Relaxed structures: CoNiAs2

In CoNiAs2, a fraction x of the As atoms was replaced by P. Every composition used one cell of 8 atoms with 4 of these sites, and the atoms and the lattice relaxed.

CoNiAs2 (Pmma), relaxed in PBE (VASP):
{"group": "Pmma", "cell": {"a": 5.018, "b": 3.613, "c": 6.241}, "sites": [["As", "2e", 0.25, 0, 0.3399], ["As", "2f", 0.25, 0.5, 0.8277], ["Co", "2d", 0, 0.5, 0.5], ["Ni", "2a", 0, 0, 0]]}

CoNiAs2 (Pmma), relaxed in LDA (CP2K):
{"group": "Pmma", "cell": {"a": 4.877, "b": 3.545, "c": 6.125}, "sites": [["As", "2e", 0.25, 0, 0.3395], ["As", "2f", 0.25, 0.5, 0.8284], ["Co", "2d", 0, 0.5, 0.5], ["Ni", "2a", 0, 0, 0]]}

Co2Ni2As3P (Pmm2), unstable to distortion according to a learned potential, relaxed in PBE (VASP):
{"group": "Pmm2", "cell": {"a": 3.562, "b": 5.003, "c": 6.142}, "sites": [["As", "1a", 0, 0, 0.6602], ["As", "1b", 0, 0.5, 0.3392], ["As", "1c", 0.5, 0, 0.172], ["Co", "2h", 0.5, 0.2539, 0.5123], ["Ni", "2g", 0, 0.2568, 0.9889], ["P", "1d", 0.5, 0.5, 0.8262]]}

Co2Ni2As3P (Pmm2), unstable to distortion according to a learned potential, relaxed in LDA (CP2K):
{"group": "Pmm2", "cell": {"a": 3.497, "b": 4.865, "c": 6.032}, "sites": [["As", "1a", 0, 0, 0.6607], ["As", "1b", 0, 0.5, 0.3386], ["As", "1c", 0.5, 0, 0.1716], ["Co", "2h", 0.5, 0.2535, 0.5112], ["Ni", "2g", 0, 0.2565, 0.9898], ["P", "1d", 0.5, 0.5, 0.827]]}

CoNiAsP (Pmm2), unstable to distortion according to a learned potential, relaxed in PBE (VASP):
{"group": "Pmm2", "cell": {"a": 3.501, "b": 4.991, "c": 6.043}, "sites": [["As", "1b", 0, 0.5, 0.3393], ["As", "1d", 0.5, 0.5, 0.829], ["Co", "2h", 0.5, 0.2391, 0.4996], ["Ni", "2g", 0, 0.2401, 0.0005], ["P", "1a", 0, 0, 0.6579], ["P", "1c", 0.5, 0, 0.1737]]}

CoNiAsP (Pmm2), unstable to distortion according to a learned potential, relaxed in LDA (CP2K):
{"group": "Pmm2", "cell": {"a": 3.442, "b": 4.857, "c": 5.938}, "sites": [["As", "1b", 0, 0.5, 0.3389], ["As", "1d", 0.5, 0.5, 0.8296], ["Co", "2h", 0.5, 0.24, 0.4997], ["Ni", "2g", 0, 0.2404, 0.0003], ["P", "1a", 0, 0, 0.6586], ["P", "1c", 0.5, 0, 0.1727]]}

Co2Ni2AsP3 (Pmm2), unstable to distortion according to a learned potential, relaxed in PBE (VASP):
{"group": "Pmm2", "cell": {"a": 3.467, "b": 4.931, "c": 5.959}, "sites": [["As", "1a", 0, 0, 0.6612], ["Co", "2h", 0.5, 0.2568, 0.4879], ["Ni", "2g", 0, 0.2526, 0.0112], ["P", "1b", 0, 0.5, 0.3416], ["P", "1c", 0.5, 0, 0.1716], ["P", "1d", 0.5, 0.5, 0.8273]]}

Co2Ni2AsP3 (Pmm2), unstable to distortion according to a learned potential, relaxed in LDA (CP2K):
{"group": "Pmm2", "cell": {"a": 3.406, "b": 4.801, "c": 5.868}, "sites": [["As", "1a", 0, 0, 0.6621], ["Co", "2h", 0.5, 0.2562, 0.4886], ["Ni", "2g", 0, 0.2525, 0.0106], ["P", "1b", 0, 0.5, 0.3404], ["P", "1c", 0.5, 0, 0.1713], ["P", "1d", 0.5, 0.5, 0.8278]]}

CoNiP2 (Pmma), unstable to distortion according to a learned potential, relaxed in PBE (VASP):
{"group": "Pmma", "cell": {"a": 4.877, "b": 3.419, "c": 5.883}, "sites": [["Co", "2d", 0, 0.5, 0.5], ["Ni", "2a", 0, 0, 0], ["P", "2e", 0.25, 0, 0.3416], ["P", "2f", 0.25, 0.5, 0.8282]]}

CoNiP2 (Pmma), unstable to distortion according to a learned potential, relaxed in LDA (CP2K):
{"group": "Pmma", "cell": {"a": 4.754, "b": 3.362, "c": 5.796}, "sites": [["Co", "2d", 0, 0.5, 0.5], ["Ni", "2a", 0, 0, 0], ["P", "2e", 0.25, 0, 0.3405], ["P", "2f", 0.25, 0.5, 0.8285]]}
